Relaxed structures: Bi4Sb2Te9

In a sheet of Bi4Sb2Te9, a fraction x of the Te atoms was replaced by S. Every composition used one cell of 15 atoms with 9 of these sites, and the atoms and the in-plane lattice relaxed.

A sheet of Bi4Sb2Te9, relaxed in PBEsol (GPAW):
15
Lattice="4.2967 0 0 -2.1484 11.191 0 0 0 20.5586" pbc="T T F"
Te 0 2.491 6.506
Te 2.148 6.31 6.578
Te 0 9.849 6.596
Bi 2.148 1.225 8.237
Bi 0 4.978 8.273
Sb 2.148 8.703 8.299
Te 0 0 10.279
Te 2.148 3.705 10.294
Te 0 7.486 10.264
Sb 0 2.488 12.26
Bi 2.148 6.213 12.285
Bi 0 9.966 12.321
Te 2.148 1.342 13.963
Te 0 4.881 13.98
Te 2.148 8.7 14.053

A sheet of Bi4Sb2Te6S3, relaxed in PBEsol (GPAW):
15
Lattice="4.1781 0 0 -2.089 10.8688 0 0 0 20.3223" pbc="T T F"
Te 0 2.354 6.357
Te 2.089 6.003 6.564
S 0 9.698 6.857
Sb 2.089 8.543 8.125
Bi 2.089 1.178 8.17
Bi 0 4.696 8.335
Te 0 7.322 10.05
S 2.089 3.61 10.17
Te 2.089 10.838 10.269
Sb 0 2.55 11.967
Bi 2.089 6.025 12.104
Bi 0 9.58 12.274
S 2.089 8.299 13.549
Te 2.089 1.439 13.733
Te 0 4.817 13.894

A sheet of Bi4Sb2Te4S5, relaxed in PBEsol (GPAW):
15
Lattice="4.1071 0 0 -2.0536 10.6752 0 0 0 20.1717" pbc="T T F"
Te 0 9.395 6.239
S 2.054 6.044 6.672
S 0 2.21 6.835
Bi 0 4.684 8.021
Sb 2.054 8.224 7.95
Bi 2.054 1.06 8.263
S 0 0 10.086
Te 2.054 3.587 10.1
Te 0 7.088 10.072
Bi 0 9.616 11.909
Sb 0 2.451 12.222
Bi 2.054 5.991 12.15
S 2.054 8.465 13.337
S 0 4.631 13.5
Te 2.054 1.281 13.933

A sheet of Bi4Sb2Te2S7, relaxed in PBEsol (GPAW):
15
Lattice="4.0231 0 0 -2.0115 10.5041 0 0 0 20.0212" pbc="T T F"
S 2.012 6.047 6.543
S 0 9.213 6.581
S 0 2.176 6.673
Bi 0 4.653 7.881
Sb 2.012 8.18 7.929
Bi 2.012 1.024 8.126
S 0 0 10.011
Te 2.012 3.532 10.003
Te 0 6.972 10.018
Bi 0 9.48 11.896
Sb 0 2.324 12.092
Bi 2.012 5.851 12.14
S 2.012 8.328 13.348
S 2.012 1.291 13.44
S 0 4.458 13.479

A sheet of Bi4Sb2S9, relaxed in PBEsol (GPAW):
15
Lattice="3.9405 0 0 -1.9703 10.2636 0 0 0 19.72" pbc="T T F"
S 0 2.275 6.555
S 1.97 5.824 6.588
S 0 9.002 6.622
Bi 1.97 1.116 8.021
Bi 0 4.574 8.028
Sb 1.97 7.961 8.03
S 1.97 3.429 9.843
S 0 0 9.86
S 0 6.835 9.877
Sb 0 2.302 11.69
Bi 1.97 5.689 11.692
Bi 0 9.148 11.699
S 1.97 1.262 13.098
S 0 4.44 13.132
S 1.97 7.989 13.165
